Relaxed structures: BeCdSSe

Biaxial strain was applied to BeCdSSe in the (0001) plane. Positive strain is tensile. Indices refer to the conventional cell of the ordered crystal (P3m1). The atoms and the rest of the lattice relaxed, so that the only stress is the imposed one.

BeCdSSe (P3m1), relaxed in optB86b-vdW (VASP):
{"group": "P3m1", "cell": {"a": 3.816, "c": 6.652}, "sites": [["Be", "1b", "1/3", "2/3", 0.9938], ["Cd", "1a", 0, 0, 0.5283], ["S", "1a", 0, 0, 0.9045], ["Se", "1b", "1/3", "2/3", 0.3254]]}

BeCdSSe (P3m1), -0.75% biaxial strain in the (0001) plane, relaxed in PBEsol (Quantum ESPRESSO):
{"group": "P3m1", "cell": {"a": 3.769, "c": 6.606}, "sites": [["Be", "1b", "1/3", "2/3", 0.9934], ["Cd", "1a", 0, 0, 0.5292], ["S", "1a", 0, 0, 0.9042], ["Se", "1b", "1/3", "2/3", 0.3253]]}

BeCdSSe (P3m1), -0.75% biaxial strain in the (0001) plane, relaxed in optB86b-vdW (VASP):
{"group": "P3m1", "cell": {"a": 3.788, "c": 6.678}, "sites": [["Be", "1b", "1/3", "2/3", 0.9939], ["Cd", "1a", 0, 0, 0.5297], ["S", "1a", 0, 0, 0.9042], ["Se", "1b", "1/3", "2/3", 0.3242]]}

BeCdSSe (P3m1), -1.5% biaxial strain in the (0001) plane, relaxed in PBEsol (Quantum ESPRESSO):
{"group": "P3m1", "cell": {"a": 3.74, "c": 6.632}, "sites": [["Be", "1b", "1/3", "2/3", 0.9936], ["Cd", "1a", 0, 0, 0.5305], ["S", "1a", 0, 0, 0.9038], ["Se", "1b", "1/3", "2/3", 0.3241]]}

BeCdSSe (P3m1), -1.5% biaxial strain in the (0001) plane, relaxed in optB86b-vdW (VASP):
{"group": "P3m1", "cell": {"a": 3.759, "c": 6.703}, "sites": [["Be", "1b", "1/3", "2/3", 0.9941], ["Cd", "1a", 0, 0, 0.5311], ["S", "1a", 0, 0, 0.9038], ["Se", "1b", "1/3", "2/3", 0.3231]]}

BeCdSSe (P3m1), -2.25% biaxial strain in the (0001) plane, relaxed in PBEsol (Quantum ESPRESSO):
{"group": "P3m1", "cell": {"a": 3.712, "c": 6.658}, "sites": [["Be", "1b", "1/3", "2/3", 0.9938], ["Cd", "1a", 0, 0, 0.5319], ["S", "1a", 0, 0, 0.9033], ["Se", "1b", "1/3", "2/3", 0.323]]}

BeCdSSe (P3m1), -2.25% biaxial strain in the (0001) plane, relaxed in optB86b-vdW (VASP):
{"group": "P3m1", "cell": {"a": 3.731, "c": 6.729}, "sites": [["Be", "1b", "1/3", "2/3", 0.9943], ["Cd", "1a", 0, 0, 0.5324], ["S", "1a", 0, 0, 0.9034], ["Se", "1b", "1/3", "2/3", 0.3219]]}

BeCdSSe (P3m1), -2.25% biaxial strain in the (0001) plane, other dimensions held, relaxed in PBEsol (Quantum ESPRESSO):
{"group": "P3m1", "cell": {"a": 3.712, "c": 6.579}, "sites": [["Be", "1b", "1/3", "2/3", 0.9926], ["Cd", "1a", 0, 0, 0.5317], ["S", "1a", 0, 0, 0.9045], ["Se", "1b", "1/3", "2/3", 0.3232]]}

BeCdSSe (P3m1), -2.25% biaxial strain in the (0001) plane, other dimensions held, relaxed in optB86b-vdW (VASP):
{"group": "P3m1", "cell": {"a": 3.731, "c": 6.652}, "sites": [["Be", "1b", "1/3", "2/3", 0.9932], ["Cd", "1a", 0, 0, 0.5321], ["S", "1a", 0, 0, 0.9045], ["Se", "1b", "1/3", "2/3", 0.3222]]}
